Relaxed structures: HfTiSi4

One point defect at a time was put into HfTiSi4: Si vacancy (14-fold site); Hf vacancy; Ti-on-Hf antisite. The perfect cell has 36 atoms. Its lattice was held, and the atoms relaxed.

HfTiSi4 (F222), relaxed in r2SCAN (VASP):
{"group": "F222", "cell": {"a": 4.911, "b": 8.423, "c": 8.727}, "sites": [["Hf", "4d", 0.25, 0.25, 0.75], ["Si", "8f", 0, 0.1564, 0], ["Si", "8i", 0.25, 0.0902, 0.25], ["Ti", "4b", 0, 0, 0.5]]}

A neutral Si vacancy (14-fold site) in HfTiSi4 (F222), 36-atom cell, relaxed in r2SCAN (VASP):
35
Lattice="0 8.4227 0 7.3671 0 4.3635 7.3671 0 -4.3635" pbc="T T T"
Si 7.391 7.097 -4.344
Si 8.594 0.761 -2.164
Hf 6.139 2.099 -2.182
Hf 11.035 2.099 -2.156
Si 3.689 3.455 -2.174
Si 8.589 3.455 -2.189
Si 6.139 4.992 -2.182
Si 6.139 7.664 -2.182
Si 11.033 5.009 -2.145
Hf 8.645 6.379 -2.12
Ti 2.456 0.03 0
Ti 7.317 0 0.002
Ti 12.329 0 -0.002
Si 9.823 0.968 0
Si 0.017 1.344 -0.009
Si 4.895 1.344 0.009
Si 2.456 2.908 0
Si 7.365 2.892 -0.003
Si 12.28 2.892 0.003
Ti 9.823 4.137 0
Ti 4.913 4.233 0.008
Si 2.456 5.531 0
Si 7.416 5.556 0.015
Si 12.23 5.556 -0.015
Si 4.887 7.097 -0.02
Si 8.613 5.009 2.145
Hf 11 6.379 2.12
Si 3.733 7.686 2.12
Si 6.139 0.779 2.182
Si 11.051 0.761 2.164
Hf 8.61 2.099 2.156
Si 6.139 3.437 2.182
Hf 6.139 6.312 2.182
Si 8.545 7.686 2.244
Ti 7.365 4.233 4.355

A neutral Hf vacancy in HfTiSi4 (F222), 36-atom cell, relaxed in r2SCAN (VASP):
{"group": "C222", "cell": {"a": 8.727, "b": 14.734, "c": 8.423}, "sites": [["Hf", "2a", 0, 0, 0], ["Hf", "4g", 0, 0.3333, 0], ["Hf", "4h", 0, 0.1659, 0.5], ["Si", "4i", 0, 0, 0.3417], ["Si", "4j", 0, 0.5, 0.1547], ["Si", "4k", 0.25, 0.25, 0.5921], ["Si", "4k", 0.25, 0.25, 0.9054], ["Si", "8l", 0.0007, 0.3361, 0.6573], ["Si", "8l", 0.002, 0.1674, 0.1624], ["Si", "8l", 0.2369, 0.4253, 0.4228], ["Si", "8l", 0.2499, 0.0832, 0.1007], ["Ti", "4k", 0.25, 0.25, 0.2553], ["Ti", "8l", 0.2477, 0.0833, 0.7545]]}

A neutral Ti-on-Hf antisite in HfTiSi4 (F222), 36-atom cell, relaxed in r2SCAN (VASP):
{"group": "C222", "cell": {"a": 8.727, "b": 14.734, "c": 8.423}, "sites": [["Hf", "2a", 0, 0, 0], ["Hf", "4g", 0, 0.3338, 0], ["Hf", "4h", 0, 0.1666, 0.5], ["Si", "4i", 0, 0, 0.3401], ["Si", "4j", 0, 0.5, 0.1659], ["Si", "4k", 0.25, 0.25, 0.5946], ["Si", "4k", 0.25, 0.25, 0.9073], ["Si", "8l", 0.0001, 0.3358, 0.3423], ["Si", "8l", 0.001, 0.167, 0.1598], ["Si", "8l", 0.2454, 0.4187, 0.4106], ["Si", "8l", 0.2499, 0.0831, 0.0951], ["Ti", "2c", 0, 0.5, 0.5], ["Ti", "4k", 0.25, 0.25, 0.252], ["Ti", "8l", 0.2495, 0.0835, 0.7505]]}
